Relaxed structures: Ga4P2AsSb

One point defect at a time was put into Ga4P2AsSb: Sb-on-P antisite (site 2 of 2); Sb vacancy. The perfect cell has 32 atoms. Its lattice was held, and the atoms relaxed.

A neutral Sb-on-P antisite (site 2 of 2) in Ga4P2AsSb (I-4), 32-atom cell, relaxed in PBEsol (VASP):
{"group": "I-4", "cell": {"a": 8.009, "c": 22.542}, "sites": [["As", "4e", 0, 0, 0.246], ["As", "4f", 0, 0.5, 0.5001], ["Ga", "8g", 0.0159, 0.2513, 0.6925], ["Ga", "8g", 0.0174, 0.7581, 0.44], ["Ga", "8g", 0.0187, 0.2595, 0.1884], ["Ga", "8g", 0.0228, 0.739, 0.9341], ["P", "2b", 0, 0, 0.5], ["P", "2c", 0, 0.5, 0.25], ["P", "2d", 0, 0.5, 0.75], ["P", "8g", 0.2429, 0.7561, 0.3728], ["Sb", "2a", 0, 0, 0], ["Sb", "8g", 0.2472, 0.7522, 0.626]]}

A neutral Sb vacancy in Ga4P2AsSb (I-4), 32-atom cell, spin-polarized, relaxed in PBEsol (VASP):
31
Lattice="5.6634 -5.6634 0 -5.6634 -5.6634 0 0 5.6634 -11.2712" pbc="T T T"
P 0.004 -5.648 -11.251
As -2.823 -2.811 -11.256
P -0.163 0.045 -11.108
As -2.799 2.697 -11.109
Ga 1.012 3.923 -10.055
Ga 1.24 -1.498 -9.985
Ga -1.292 -4.191 -9.845
Ga -1.665 1.113 -9.338
P 0.021 -2.807 -8.475
Sb 2.784 -0.024 -8.435
P -0.098 2.752 -8.375
Ga 1.608 -4.133 -7.266
Ga -1.362 -1.295 -7.249
Ga 4.349 -1.496 -6.942
Ga 1.395 1.621 -6.949
As 0.147 -5.582 -5.746
P -2.77 -2.658 -5.743
P 2.866 -2.84 -5.65
As -0.017 0.062 -5.639
Ga -1.483 -4.213 -4.403
Ga 1.571 -6.976 -4.275
Ga 1.558 -1.342 -4.312
Ga 4.092 -4.3 -4.2
P -2.794 -5.604 -2.907
Sb 0.013 -8.463 -2.783
Sb 0.008 -2.801 -2.814
P 2.795 -5.665 -2.707
Ga -1.486 -6.859 -1.365
Ga -4.129 -4.377 -1.361
Ga 1.361 -4.397 -1.262
Ga -1.515 -1.354 -1.276
